Relaxed structures: SnP

In SnP, a fraction x of the Sn atoms was replaced by La. Every composition used one cell of 8 atoms with 4 of these sites, and the atoms and the lattice relaxed.

SnP (Fm-3m), relaxed in SCAN (VASP):
{"group": "Fm-3m", "cell": {"a": 5.553}, "sites": [["P", "4b", 0, 0, 0.5], ["Sn", "4a", 0, 0, 0]]}

LaSn3P4 (Pm-3m), unstable to distortion according to a learned potential, relaxed in PBEsol (VASP):
{"group": "Pm-3m", "cell": {"a": 5.683}, "sites": [["La", "1a", 0, 0, 0], ["P", "1b", 0.5, 0.5, 0.5], ["P", "3d", 0, 0, 0.5], ["Sn", "3c", 0, 0.5, 0.5]]}

LaSn3P4 (Pm-3m), unstable to distortion according to a learned potential, relaxed in LDA (GPAW):
{"group": "Pm-3m", "cell": {"a": 5.644}, "sites": [["La", "1a", 0, 0, 0], ["P", "1b", 0.5, 0.5, 0.5], ["P", "3d", 0, 0, 0.5], ["Sn", "3c", 0, 0.5, 0.5]]}

LaSn3P4 (Pm-3m), unstable to distortion according to a learned potential, relaxed in SCAN (VASP):
{"group": "Pm-3m", "cell": {"a": 5.733}, "sites": [["La", "1a", 0, 0, 0], ["P", "1b", 0.5, 0.5, 0.5], ["P", "3d", 0, 0, 0.5], ["Sn", "3c", 0, 0.5, 0.5]]}

LaSnP2 (P4/mmm), relaxed in r2SCAN (VASP):
{"group": "P4/mmm", "cell": {"a": 4.149, "c": 5.926}, "sites": [["La", "1a", 0, 0, 0], ["P", "1b", 0, 0, 0.5], ["P", "1c", 0.5, 0.5, 0], ["Sn", "1d", 0.5, 0.5, 0.5]]}

LaSnP2 (P4/mmm), relaxed in PBEsol (VASP):
{"group": "P4/mmm", "cell": {"a": 4.092, "c": 5.89}, "sites": [["La", "1a", 0, 0, 0], ["P", "1b", 0, 0, 0.5], ["P", "1c", 0.5, 0.5, 0], ["Sn", "1d", 0.5, 0.5, 0.5]]}

LaSnP2 (P4/mmm), relaxed in SCAN (VASP):
{"group": "P4/mmm", "cell": {"a": 4.15, "c": 5.915}, "sites": [["La", "1a", 0, 0, 0], ["P", "1b", 0, 0, 0.5], ["P", "1c", 0.5, 0.5, 0], ["Sn", "1d", 0.5, 0.5, 0.5]]}

La3SnP4 (Pm-3m), unstable to distortion according to a learned potential, relaxed in PBEsol (VASP):
{"group": "Pm-3m", "cell": {"a": 5.915}, "sites": [["La", "3d", 0, 0, 0.5], ["P", "1a", 0, 0, 0], ["P", "3c", 0, 0.5, 0.5], ["Sn", "1b", 0.5, 0.5, 0.5]]}

La3SnP4 (Pm-3m), unstable to distortion according to a learned potential, relaxed in SCAN (VASP):
{"group": "Pm-3m", "cell": {"a": 5.99}, "sites": [["La", "3d", 0, 0, 0.5], ["P", "1a", 0, 0, 0], ["P", "3c", 0, 0.5, 0.5], ["Sn", "1b", 0.5, 0.5, 0.5]]}

LaP (Fm-3m), relaxed in SCAN (VASP):
{"group": "Fm-3m", "cell": {"a": 6.06}, "sites": [["La", "4a", 0, 0, 0], ["P", "4b", 0, 0, 0.5]]}
